Pb10Mg2Te5Se6S (I4mm)

Pb10Mg2Te5Se6S was modelled from Pb5SnS6 (P4/mmm; itself made from PbS by substitution) by making a 1 + 1 superlattice of S and Se (100) planes ({110} on the underlying cubic axes), then replacing Sn by Mg, then replacing 83.3% of the S by Te in an ordered pattern.

HSE06: hybrid DFT (our DFT code), gave the structure
r2SCAN: meta-GGA DFT (our DFT code), relaxed for itself

Computing times, on virtual CPUs of a shared AMD EPYC server
Method | k-points | One run
HSE06 (our DFT code) | 4×4×4 | 89 s on 16 CPUs
r2SCAN (our DFT code) | 4×4×4 | 2.3 min on 2 CPUs
DD-RSH-CAM (VASP) | 2×2×2 | not given
G0W0@r2SCAN (VASP) | 2×2×2 | not given
One run is the wall time to compute the 24-atom cell from scratch, at fixed geometry with those k-points, plus any analysis of its bands, orbitals and charges, which differs between methods. One run of DD-RSH-CAM (VASP) leaves out the run for its permittivity.

A machine-learned potential finds that this structure, once disturbed, distorts and gains at least 30 meV per atom. Spin-orbit coupling is left out of the properties listed below, though the crystal holds Pb and Te. The formation energy's elemental references include the S8 molecule.

The crystal is tetragonal, I4mm (No. 107), with a = 6.284 Å, c = 36.847 Å. Its sites are Se 4b (0, 1/2, 0.4992), 4b (0, 1/2, 0.1656), 4b (0, 1/2, 0.3342); Te 2a (0, 0, 0.0718), 2a (0, 0, 0.5768), 2a (0, 0, 0.2484), 2a (0, 0, 0.7533), 2a (0, 0, 0.4236); S 2a (0, 0, 0.9254); Mg 2a (0, 0, 0.9929), 2a (0, 0, 0.5002); Pb 4b (0, 1/2, 0.4217), 4b (0, 1/2, 0.0803), 2a (0, 0, 0.1624), 2a (0, 0, 0.6663), 4b (0, 1/2, 0.2512), 2a (0, 0, 0.3344), 2a (0, 0, 0.8403).

Method | Band gap (eV) | Formation energy (eV/atom) | Volume per atom (Å³) | Harmonic-mean electron mass (m_e)
HSE06 | 0.55 | −0.589 | 30.31 | n/a
r2SCAN | 0.45 | −0.649 | 30.46 | 0.160

In HSE06 the gap is direct in this ordered cell. Local-orbital PBEsol in the program CP2K disagrees on the band gap, giving 0.00 eV. PBEsol in our DFT code disagrees on the band gap, giving 0.02 eV. mBJ in the program VASP has no result, as it failed a test of convergence.

At 0 K, the machine-learned potential PET-OMat-S finds it unstable, with imaginary vibration at the zone centre (down to 133i cm⁻¹).